Computed properties of FeNi2O3 (P-3m1)

The starting structure is that of NiO (Fm-3m), with 1/3 of the Ni replaced by Fe in one ordered arrangement.

How was it computed?
PBEsol: plane-wave DFT (VASP), gave the structure
PBE+U: plane-wave DFT (GPAW; U = 4.0 eV on Fe 3d, U = 6.2 eV on Ni 3d), at the PBEsol geometry
SevenNet-l3i5: machine-learned potential, relaxed for itself

Computing times, on virtual CPUs of a shared server
Method | k-points | One run
PBEsol (VASP) | 14×14×5 | not given
PBE+U (GPAW) | 14×14×5 | 4.2 min on 8 CPUs
r2SCAN+rVV10 (VASP) | 14×14×5 | not given
SevenNet-l3i5 | n/a | under 1 s on 1 CPU
One run is the wall time to compute the 6-atom cell from scratch, at fixed geometry with those k-points, plus any analysis of its bands, orbitals and charges, which differs between methods.

PBEsol often misses the gap of magnetic compounds like this one. Bulk FeNi2O3 was computed with parallel spins. At its relaxed geometry under PBEsol, one antiparallel start ends about 225 meV per magnetic atom lower, so the moment, gap and stability given are not the ground state's. The k-mesh alone can make changes of about 3% in the density of states, so its trend here is hardly resolved.

Where are the atoms?
data_FeNi2O3
_symmetry_space_group_name_H-M 'P-3m1'
_symmetry_Int_Tables_number 164
_cell_length_a 2.939
_cell_length_b 2.939
_cell_length_c 7.269
_cell_angle_alpha 90
_cell_angle_beta 90
_cell_angle_gamma 120
loop_
_atom_site_label
_atom_site_fract_x
_atom_site_fract_y
_atom_site_fract_z
O1 0 0 0.5
O2 0.6667 0.3333 0.1683
Fe1 0 0 0
Ni1 0.3333 0.6667 0.339

What is known of its stability?
At 0 K, SevenNet-l3i5 finds no imaginary vibration in a supercell of 24 atoms.

What does the calculation predict?
Formation energy (eV/atom): PBEsol gives −0.655
Spin moment per atom (μB): PBEsol gives 1.15, PBE+U gives 1.33
Volume per atom (Å³): PBEsol gives 9.06, SevenNet-l3i5 gives 9.82
Bulk modulus (GPa): SevenNet-l3i5 gives 201

It has no band gap in PBEsol, and the states at the Fermi level are mainly Ni d and Fe d. In Quantum ESPRESSO, PBEsol gives a spin moment per atom of 1.27 μB. Local-orbital vdW-DF-C09 in the program SIESTA disagrees on the formation energy, giving −0.891 eV/atom.